Tetragonal BaSrCa2O4 from first principles

This crystal was derived from BaSr3O4 (Pm-3m) by replacing 66.7% of the Sr by Ca in an ordered pattern.

Method
Structure relaxed by r2SCAN in our DFT code. Also run on that structure: the hybrid HSE06 (VASP). Relaxed separately: PBEsol (our DFT code) and the machine-learned potential SevenNet-0.

Computing times, on virtual CPUs of a shared AMD EPYC server
Method | k-points | One run
r2SCAN (our DFT code) | 5×5×5 | 21 s on 1 CPU
PBEsol (our DFT code) | 5×5×5 | 14 s on 1 CPU
r2SCAN+D3(BJ)-ATM (our DFT code) | 5×5×5 | 11 s on 1 CPU
HSE06 (VASP) | 3×3×3 | not given
DD-PBE0 (our DFT code) | 3×3×3 | 30 s on 1 CPU
SevenNet-0 | n/a | under 1 s on 1 CPU
One run is the wall time to compute the 8-atom cell from scratch, at fixed geometry with those k-points, plus any analysis of its bands, orbitals and charges, which differs between methods. One run of DD-PBE0 (our DFT code) leaves out the run for its permittivity.

A machine-learned potential finds that this structure, once disturbed, distorts and gains at least 10 meV per atom.

Structure
The crystal is tetragonal (P4/mmm). Its primitive cell in POSCAR format:
BaSrCa2O4
1.0
5.1319 0 0
0 5.1319 0
0 0 5.1232
O Ca Sr Ba
4 2 1 1
Direct
0.5 0.5 0.5
0.5 0 0
0 0.5 0
0 0 0.5
0 0.5 0.5
0.5 0 0.5
0.5 0.5 0
0 0 0

Ba has 6 O at 2.56 to 2.57 Å; Sr has 6 O at 2.56 to 2.57 Å; Ca has 6 O at 2.56 to 2.57 Å.

Stability
At 0 K, r2SCAN finds it unstable, with imaginary vibration at the zone centre (down to 140i cm⁻¹).

Properties
Property | r2SCAN | HSE06 | PBEsol | SevenNet-0
Band gap (eV) | 2.79 | 3.87 | 2.16 | n/a
Formation energy (eV/atom) | −2.889 | n/a | −2.733 | −2.672
Volume per atom (Å³) | 16.87 | n/a | 16.50 | 17.43
Bulk modulus (GPa) | n/a | n/a | 95 | 89
Harmonic-mean electron mass (m_e) | 0.553 | n/a | 0.539 | n/a
Long-wavelength refractive index | 1.91 | n/a | 2.00 | n/a
Shear modulus (GPa) | n/a | n/a | 56 | 49
Debye temperature from elasticity (K) | n/a | n/a | 452 | 426

In r2SCAN the gap is direct; the valence edge is mainly O p; the conduction edge is mainly Ca d and Sr d.